Relaxed structures: PbCdSe2

In PbCdSe2, every Pb atom was replaced by Mg, Zn, Sn or Hg. Each began in the structure of PbCdSe2, and the atoms and the lattice relaxed within its symmetry.

SnCdSe2 (P3m1), unstable to distortion according to a learned potential, relaxed in PBE (VASP):
{"group": "P3m1", "cell": {"a": 4.351, "c": 8.291}, "sites": [["Cd", "1b", "1/3", "2/3", 0.0038], ["Se", "1b", "1/3", "2/3", 0.3406], ["Se", "1c", "2/3", "1/3", 0.9], ["Sn", "1c", "2/3", "1/3", 0.5057]]}

SnCdSe2 (P3m1), held on the lattice of PbCdSe2, relaxed in PBE (VASP):
{"group": "P3m1", "cell": {"a": 4.428, "c": 8.19}, "sites": [["Cd", "1b", "1/3", "2/3", 0.0017], ["Se", "1b", "1/3", "2/3", 0.3429], ["Se", "1c", "2/3", "1/3", 0.9015], ["Sn", "1c", "2/3", "1/3", 0.5039]]}
